Ta2GaC (R3m)

The starting structure is a calculated one from the Alexandria database (agm005117055).

Method
We optimised the atoms and lattice with plane-wave r2SCAN in our DFT code, keeping the symmetry. For comparison we relaxed it with the hybrid HSE06 (our DFT code).

Computing times, on virtual CPUs of a shared AMD EPYC server
Method | k-points | One run
r2SCAN (our DFT code) | 15×15×15 | 1.8 min on 1 CPU
r2SCAN+SOC (our DFT code) | 15×15×15 | 98 s on 2 CPUs
HSE06 (our DFT code) | 12×12×12 | 47 s on 8 CPUs
One run is the wall time to compute the 4-atom cell from scratch, at fixed geometry with those k-points, plus any analysis of its bands, orbitals and charges, which differs between methods.

The formation energy's elemental references include diamond-cubic C. The plasma energy is the unscreened one, from the bands' slopes on the Fermi surface, which was sampled on a fine grid of its own, and not on the k-mesh. It is not the plasmon's energy, which is shifted by transitions between bands. Among metals that have been measured, Drude fits to optical data mostly come within 10% of such values for simple and noble metals. They are up to about 40% lower for transition metals and their compounds, and lower still for strongly correlated ones. The mean over directions is a root mean square, and can be far from the value in any one direction: here the values in the basal plane and along c differ by a factor of up to 2.3. Spin-orbit coupling can matter with Ta: in tests on metals with 5d elements, it lowered the plasma energy by 5% typically and 17% at most. The resistivity is only the part that phonons cause in a perfect, ordered crystal, by the Boltzmann equation with harmonic phonons and no thermal expansion. In tests, half of 74 compounds measured 1.1 to 2 times r2SCAN's value, or 1.2 to 2.1 times PBEsol's, in part from their defects. A quarter measured more, carbides often several times as much, and a few about a third less than was computed. Spin-orbit coupling is left out, and can matter with Ta: in tests with Ta, W, Re, Ir and Pt, leaving it out put the resistivity 4 to 36% low. The mean over directions is the inverse of the mean conductivity, and is near a polycrystal's value. HSE06 tends to make a metal's bands too wide and its moments too large, so a GGA is often nearer to measurement.

Properties
Property | r2SCAN | HSE06
Formation energy (eV/atom) | −0.604 | −0.653
Volume per atom (Å³) | 14.13 | 14.13
Resistivity from phonons at 300 K (mean over directions), in μΩ cm | 16.1 | n/a
Drude plasma energy (mean over directions), in eV | 5.12 | n/a

It has no band gap in r2SCAN, and the states at the Fermi level are mainly Ta d. It has none in HSE06 either. VdW-DF2 in the program VASP disagrees on the formation energy, giving −0.397 eV/atom.

Experiment
A sample of this composition has been made, with a cell that fits P63/mmc (quoted by Materials Cloud (undated)).

Stability
At 0 K, r2SCAN finds no imaginary vibration in a supercell of 500 atoms.

Structure
The crystal is trigonal (R3m). Its primitive cell in extended XYZ format, in Å:
4
Lattice="-1.5433 2.6731 0 1.5433 2.6731 0 -1.5433 -0.891 -6.8514" pbc="T T T"
C -1.543 0.891 -5.628
Ga 0 3.564 -2.179
Ta -1.543 2.673 -0.025
Ta -1.543 2.673 -4.371